Relaxed structures: RuNi4

Films of RuNi4 with (010) faces were cut to different thicknesses. Each has the bulk's composition, and bare surfaces. The in-plane lattice was held at the bulk's, and all atoms relaxed.

RuNi4 (Immm), relaxed in PBEsol (VASP):
{"group": "Immm", "cell": {"a": 2.511, "b": 3.534, "c": 12.377}, "sites": [["Ni", "4i", 0, 0, 0.2008], ["Ni", "4i", 0, 0, 0.3979], ["Ru", "2a", 0, 0, 0]]}

The (010) surface of RuNi4 (Immm), 3.5 Å film, spin-polarized, relaxed in PBEsol (VASP):
10
Lattice="12.3773 0 0 0 2.511 0 0 0 14.7669" pbc="T T F"
Ni 1.29 1.256 6.493
Ni 11.087 1.256 6.493
Ni 3.742 1.256 6.606
Ru 6.189 1.256 6.633
Ni 8.635 1.256 6.606
Ru 0 0 8.134
Ni 2.447 0 8.161
Ni 9.931 0 8.161
Ni 4.899 0 8.274
Ni 7.479 0 8.274

The (010) surface of RuNi4 (Immm), 5.3 Å film, spin-polarized, relaxed in PBEsol (VASP):
15
Lattice="12.3773 0 0 0 2.511 0 0 0 16.5339" pbc="T T F"
Ru 6.189 1.256 6.479
Ni 1.289 1.256 6.574
Ni 3.739 1.256 6.582
Ni 8.639 1.256 6.582
Ni 11.089 1.256 6.574
Ru 0 0 8.267
Ni 2.518 0 8.267
Ni 4.965 0 8.267
Ni 7.412 0 8.267
Ni 9.859 0 8.267
Ni 1.289 1.256 9.96
Ni 3.739 1.256 9.952
Ni 8.639 1.256 9.952
Ni 11.089 1.256 9.96
Ru 6.189 1.256 10.055

The (010) surface of RuNi4 (Immm), 7.1 Å film, relaxed in PBEsol (VASP):
20
Lattice="12.3773 0 0 0 2.511 0 0 0 18.3008" pbc="T T F"
Ni 1.321 1.256 6.546
Ru 6.189 1.256 6.546
Ni 11.056 1.256 6.546
Ni 3.763 1.256 6.593
Ni 8.615 1.256 6.593
Ru 0 0 8.165
Ni 2.503 0 8.254
Ni 4.948 0 8.311
Ni 7.429 0 8.311
Ni 9.874 0 8.254
Ni 1.24 1.256 9.99
Ni 3.685 1.256 10.046
Ni 8.692 1.256 10.046
Ni 11.137 1.256 9.99
Ru 6.189 1.256 10.136
Ni 2.426 0 11.707
Ni 9.951 0 11.707
Ru 0 0 11.754
Ni 4.868 0 11.754
Ni 7.509 0 11.754
